Relaxed structures: YMnFeSi2

The Mn and Fe atoms of YMnFeSi2 were arranged in different patterns on the sites that they share. All patterns used one cell of 15 atoms with 6 of these sites, and the atoms and the lattice relaxed.

YMnFeSi2 (F222), I-4m2 order, spin-polarized, relaxed in PBEsol (VASP):
{"group": "F222", "cell": {"a": 5.44, "b": 5.441, "c": 10.038}, "sites": [["Fe", "4d", 0.25, 0.25, 0.75], ["Mn", "4c", 0.25, 0.25, 0.25], ["Si", "8g", 0, 0, 0.3768], ["Y", "4a", 0, 0, 0]]}
